Relaxed structures: In3Al4N7

In In3Al4N7, one N atom in 14 (next to 3 Al and 1 In) was replaced by C or P. All runs used one cell of 28 atoms, in which the atoms and the lattice relaxed.

In3Al4N7 (Imm2), relaxed in r2SCAN:
{"group": "Imm2", "cell": {"a": 3.257, "b": 23.459, "c": 4.546}, "sites": [["Al", "4d", 0, 0.2184, 0.9916], ["Al", "4d", 0, 0.3473, 0.9968], ["In", "2b", 0, 0.5, 0.9924], ["In", "4d", 0, 0.0813, 0.9952], ["N", "2a", 0, 0, 0.7896], ["N", "4d", 0, 0.1566, 0.7235], ["N", "4d", 0, 0.2836, 0.7324], ["N", "4d", 0, 0.4169, 0.7946]]}

In3Al4N7 (Imm2), relaxed in PBEsol:
{"group": "Imm2", "cell": {"a": 3.258, "b": 23.407, "c": 4.553}, "sites": [["Al", "4d", 0, 0.2184, 0.9925], ["Al", "4d", 0, 0.3476, 0.9972], ["In", "2b", 0, 0.5, 0.9926], ["In", "4d", 0, 0.0811, 0.9954], ["N", "2a", 0, 0, 0.7882], ["N", "4d", 0, 0.1563, 0.7237], ["N", "4d", 0, 0.2836, 0.7325], ["N", "4d", 0, 0.4172, 0.7932]]}

In3Al4N7 (Imm2), relaxed in r2SCAN+D3(BJ):
{"group": "Imm2", "cell": {"a": 3.246, "b": 23.409, "c": 4.527}, "sites": [["Al", "4d", 0, 0.2185, 0.0081], ["Al", "4d", 0, 0.3473, 0.0031], ["In", "2b", 0, 0.5, 0.0086], ["In", "4d", 0, 0.0814, 0.0055], ["N", "2a", 0, 0, 0.2099], ["N", "4d", 0, 0.1567, 0.2765], ["N", "4d", 0, 0.2835, 0.2677], ["N", "4d", 0, 0.4168, 0.2049]]}

C substituting for N (next to 3 Al and 1 In) in In3Al4N7 (Imm2), 1 in 14, spin-polarized, relaxed in r2SCAN:
28
Lattice="3.2834 -0.0127 -4.5652 3.2834 0.0126 4.5652 1.6419 -11.7195 2.2503" pbc="T T T"
In 4.924 -9.815 -2.304
Al 4.864 -3.594 -2.336
N 3.284 -3.678 -1.276
N 3.283 -6.658 -1.242
N 3.284 -0.008 -0.954
Al 3.283 -5.123 -0.061
Al 3.282 -8.15 -0.03
In 3.284 -1.922 -0.013
N 1.64 -8.05 1
N 4.927 -8.062 1
N 1.623 -5.087 1.021
N 4.943 -5.092 1.021
N 1.645 -1.922 1.346
N 4.922 -1.923 1.347
Al 1.636 -6.6 2.222
Al 4.931 -6.607 2.222
Al 4.986 -3.584 2.229
In 4.927 -9.828 2.25
In 1.646 0.007 2.277
In 4.921 0.007 2.277
C 3.283 -3.584 3.233
N 3.284 -6.648 3.31
N 3.288 -9.766 3.605
N 6.563 -9.765 3.609
Al 3.285 -8.146 4.537
Al 3.284 -5.155 4.522
In 3.283 -1.88 4.544
N 4.925 -11.677 5.874

C substituting for N (next to 3 Al and 1 In) in In3Al4N7 (Imm2), 1 in 14, spin-polarized, relaxed in PBEsol:
28
Lattice="3.2722 -0.0059 -4.5759 3.2718 0.0065 4.5756 1.6348 -11.718 2.2719" pbc="T T T"
Al 4.859 -3.582 -2.335
N 3.272 -3.662 -1.268
N 3.272 -6.653 -1.232
N 3.272 -0.007 -0.957
Al 3.27 -8.145 -0.016
Al 3.271 -5.119 -0.044
In 3.272 -1.916 -0.013
N 1.634 -8.053 1.016
N 4.908 -8.068 1.018
N 1.627 -5.088 1.042
N 4.915 -5.092 1.043
N 1.626 -1.913 1.338
N 4.919 -1.91 1.338
Al 1.634 -6.6 2.246
Al 4.908 -6.607 2.246
Al 4.955 -3.576 2.24
In 1.636 -9.795 2.275
In 4.907 -9.824 2.269
In 1.636 0.004 2.275
N 3.271 -6.677 3.334
C 3.272 -3.605 3.284
N 3.273 -9.783 3.625
N 6.541 -9.771 3.625
In 6.543 -11.708 4.545
Al 3.271 -5.155 4.527
In 3.272 -1.884 4.517
Al 3.272 -8.155 4.562
N 4.908 -11.671 5.893

C substituting for N (next to 3 Al and 1 In) in In3Al4N7 (Imm2), 1 in 14, spin-polarized, relaxed in r2SCAN+D3(BJ):
28
Lattice="3.2723 -0.0136 -4.5462 3.2729 0.0129 4.5466 1.6377 -11.6927 2.2395" pbc="T T T"
In 4.908 -9.792 -2.297
Al 4.848 -3.589 -2.326
N 3.273 -3.672 -1.271
N 3.274 -6.642 -1.238
N 3.272 -0.009 -0.947
Al 3.274 -5.113 -0.059
Al 3.272 -8.13 -0.03
In 3.272 -1.921 -0.015
N 1.636 -8.029 0.995
N 4.912 -8.041 0.994
N 1.62 -5.076 1.016
N 4.928 -5.081 1.016
N 1.639 -1.918 1.343
N 4.905 -1.921 1.345
In 4.911 -9.804 2.237
Al 1.632 -6.584 2.214
Al 4.916 -6.591 2.213
Al 4.971 -3.579 2.221
In 1.64 0.007 2.264
In 4.905 0.007 2.265
C 3.273 -3.578 3.219
N 3.274 -6.632 3.294
N 3.278 -9.742 3.592
N 6.542 -9.742 3.596
Al 3.276 -8.125 4.518
Al 3.275 -5.142 4.501
In 3.272 -1.878 4.522
N 4.909 -11.651 5.851

P substituting for N (next to 3 Al and 1 In) in In3Al4N7 (Imm2), 1 in 14, relaxed in r2SCAN:
28
Lattice="3.3234 0.0144 -4.6377 3.3249 -0.0147 4.6388 1.663 -11.8531 2.3569" pbc="T T T"
Al 4.795 -3.582 -2.5
In 4.99 -9.834 -2.254
N 3.323 -3.709 -1.304
N 3.327 -6.739 -1.21
N 3.322 -0.011 -0.981
Al 3.323 -5.192 -0.051
In 3.326 -11.801 0.041
In 6.65 -11.83 0.049
Al 6.651 -8.312 0.04
Al 3.323 -8.24 0.03
In 3.324 -1.934 -0.012
In 6.649 -1.617 0.04
Al 6.649 -5.431 0.103
N 4.988 -8.191 1.081
N 1.661 -8.14 1.067
N 1.659 -5.211 1.097
N 4.99 -5.228 1.102
N 1.654 -1.899 1.332
N 4.994 -1.892 1.337
Al 5.175 -3.6 2.139
Al 1.681 -6.705 2.329
Al 4.97 -6.733 2.332
In 4.986 -9.959 2.365
N 3.323 -6.854 3.439
P 3.323 -3.649 3.402
N 3.328 -9.925 3.714
N 6.646 -9.875 3.712
N 4.99 -11.684 5.973

P substituting for N (next to 3 Al and 1 In) in In3Al4N7 (Imm2), 1 in 14, relaxed in PBEsol:
28
Lattice="3.3228 0.0143 -4.6354 3.3244 -0.0146 4.6366 1.6627 -11.8369 2.3555" pbc="T T T"
Al 4.792 -3.573 -2.503
In 4.988 -9.821 -2.253
N 3.323 -3.698 -1.299
N 3.326 -6.729 -1.209
N 3.322 -0.011 -0.986
In 3.325 -11.784 0.04
In 6.648 -11.814 0.048
Al 6.65 -8.307 0.044
Al 3.322 -8.23 0.033
Al 3.323 -5.182 -0.045
In 3.324 -1.927 -0.014
In 6.647 -1.611 0.037
Al 6.649 -5.431 0.11
N 4.988 -8.184 1.082
N 1.661 -8.131 1.068
N 1.663 -5.205 1.097
N 4.986 -5.222 1.102
N 1.656 -1.89 1.326
N 4.99 -1.879 1.332
Al 5.177 -3.59 2.133
Al 1.682 -6.696 2.336
Al 4.969 -6.725 2.338
In 4.985 -9.95 2.363
N 3.322 -6.85 3.436
P 3.322 -3.646 3.401
N 3.328 -9.918 3.706
N 6.644 -9.867 3.706
N 4.988 -11.665 5.966

P substituting for N (next to 3 Al and 1 In) in In3Al4N7 (Imm2), 1 in 14, relaxed in r2SCAN+D3(BJ):
28
Lattice="3.3115 0.0146 -4.6184 3.3131 -0.0149 4.6196 1.6571 -11.8243 2.3477" pbc="T T T"
Al 4.778 -3.574 -2.49
In 4.972 -9.806 -2.246
N 3.311 -3.703 -1.298
N 3.315 -6.722 -1.205
N 3.31 -0.012 -0.974
In 3.315 -11.772 0.037
In 6.626 -11.801 0.046
Al 6.628 -8.291 0.041
Al 3.311 -8.217 0.031
Al 3.311 -5.18 -0.048
In 3.313 -1.932 -0.015
In 6.625 -1.613 0.037
Al 6.625 -5.42 0.105
N 4.971 -8.169 1.077
N 1.655 -8.117 1.062
N 1.655 -5.199 1.092
N 4.97 -5.216 1.097
N 1.649 -1.895 1.328
N 4.976 -1.888 1.334
Al 5.156 -3.593 2.129
Al 1.675 -6.687 2.322
Al 4.952 -6.716 2.325
In 4.968 -9.934 2.352
N 3.311 -6.838 3.424
P 3.31 -3.643 3.389
N 3.317 -9.901 3.701
N 6.622 -9.849 3.699
N 4.972 -11.654 5.95
